Relaxed structures: Ag12InSn2

In Ag12InSn2, every Ag atom was replaced by Cu, Pd or Au. Each began in the structure of Ag12InSn2, and the atoms and the lattice relaxed within its symmetry.

Cu12InSn2 (I4/m), relaxed in PBEsol (VASP):
{"group": "I4/m", "cell": {"a": 6.002, "c": 11.058}, "sites": [["Cu", "8h", 0.0965, 0.311, 0], ["Cu", "16i", 0.0986, 0.3122, 0.3338], ["In", "2b", 0, 0, 0.5], ["Sn", "4e", 0, 0, 0.1685]]}

Pd12InSn2 (I4/m), relaxed in PBEsol (VASP):
{"group": "I4/m", "cell": {"a": 6.205, "c": 12.01}, "sites": [["In", "2b", 0, 0, 0.5], ["Pd", "8h", 0.0969, 0.301, 0], ["Pd", "16i", 0.0993, 0.3018, 0.3334], ["Sn", "4e", 0, 0, 0.1675]]}

Au12InSn2 (I4/m), relaxed in PBEsol (VASP):
{"group": "I4/m", "cell": {"a": 6.603, "c": 12.354}, "sites": [["Au", "8h", 0.1062, 0.3057, 0], ["Au", "16i", 0.1016, 0.3032, 0.3335], ["In", "2b", 0, 0, 0.5], ["Sn", "4e", 0, 0, 0.1654]]}

Pd12InSn2 (I4/m), held on the lattice of Ag12InSn2, relaxed in r2SCAN (VASP):
{"group": "I4/m", "cell": {"a": 6.63, "c": 12.55}, "sites": [["In", "2b", 0, 0, 0.5], ["Pd", "8h", 0.0945, 0.2979, 0], ["Pd", "16i", 0.0986, 0.2997, 0.3333], ["Sn", "4e", 0, 0, 0.1685]]}

Pd12InSn2 (I4/m), held on the lattice of Ag12InSn2, relaxed in PBEsol (VASP):
{"group": "I4/m", "cell": {"a": 6.545, "c": 12.402}, "sites": [["In", "2b", 0, 0, 0.5], ["Pd", "8h", 0.0944, 0.2996, 0], ["Pd", "16i", 0.098, 0.3013, 0.3332], ["Sn", "4e", 0, 0, 0.1682]]}
